Relaxed structures: In4GaP2Sb3

A uniaxial stress strained In4GaP2Sb3 along [0001]. Positive strain is tensile. Indices refer to the conventional cell of the ordered crystal (R3m). The atoms and the rest of the lattice relaxed, so that the only stress is the imposed one.

In4GaP2Sb3 (R3m), +0.8% uniaxial strain along [0001], relaxed in PBE (VASP):
{"group": "Cm", "cell": {"a": 7.68, "b": 4.434, "c": 18.474, "beta": 97.97}, "sites": [["Ga", "2a", 0.407, 0, 0.2208], ["In", "2a", 0.0052, 0, 0.0154], ["In", "2a", 0.0988, 0.5, 0.7967], ["In", "2a", 0.1922, 0, 0.5768], ["In", "2a", 0.2978, 0.5, 0.3933], ["P", "2a", 0.3453, 0.5, 0.5358], ["P", "2a", 0.4506, 0, 0.3518], ["Sb", "2a", 0.0573, 0, 0.1717], ["Sb", "2a", 0.151, 0.5, 0.9528], ["Sb", "2a", 0.2449, 0, 0.7349]]}

In4GaP2Sb3 (R3m), +1.6% uniaxial strain along [0001], relaxed in PBE (VASP):
{"group": "Cm", "cell": {"a": 7.667, "b": 4.427, "c": 18.617, "beta": 97.89}, "sites": [["Ga", "2a", 0.0929, 0.5, 0.7789], ["In", "2a", 0.2021, 0, 0.6066], ["In", "2a", 0.3077, 0.5, 0.4231], ["In", "2a", 0.4011, 0, 0.203], ["In", "2a", 0.4947, 0.5, 0.9842], ["P", "2a", 0.0495, 0.5, 0.6485], ["P", "2a", 0.1548, 0, 0.4646], ["Sb", "2a", 0.2552, 0.5, 0.2653], ["Sb", "2a", 0.3491, 0, 0.0474], ["Sb", "2a", 0.4428, 0.5, 0.8285]]}

In4GaP2Sb3 (R3m), +2.4% uniaxial strain along [0001], relaxed in PBE (VASP):
{"group": "Cm", "cell": {"a": 7.656, "b": 4.419, "c": 18.761, "beta": 97.82}, "sites": [["Ga", "2a", 0.4072, 0, 0.2214], ["In", "2a", 0.0054, 0, 0.0161], ["In", "2a", 0.099, 0.5, 0.7972], ["In", "2a", 0.1923, 0, 0.5771], ["In", "2a", 0.2979, 0.5, 0.3936], ["P", "2a", 0.345, 0.5, 0.5351], ["P", "2a", 0.4504, 0, 0.3512], ["Sb", "2a", 0.0572, 0, 0.1714], ["Sb", "2a", 0.1509, 0.5, 0.9525], ["Sb", "2a", 0.2448, 0, 0.7345]]}

In4GaP2Sb3 (R3m), +2.4% uniaxial strain along [0001], other dimensions held, relaxed in PBE (VASP):
{"group": "Cm", "cell": {"a": 7.692, "b": 4.44, "c": 18.762, "beta": 97.86}, "sites": [["Ga", "2a", 0.4071, 0, 0.2213], ["In", "2a", 0.0053, 0, 0.0159], ["In", "2a", 0.0989, 0.5, 0.797], ["In", "2a", 0.1923, 0, 0.577], ["In", "2a", 0.2979, 0.5, 0.3935], ["P", "2a", 0.345, 0.5, 0.5352], ["P", "2a", 0.4504, 0, 0.3512], ["Sb", "2a", 0.0572, 0, 0.1714], ["Sb", "2a", 0.1509, 0.5, 0.9526], ["Sb", "2a", 0.2449, 0, 0.7348]]}
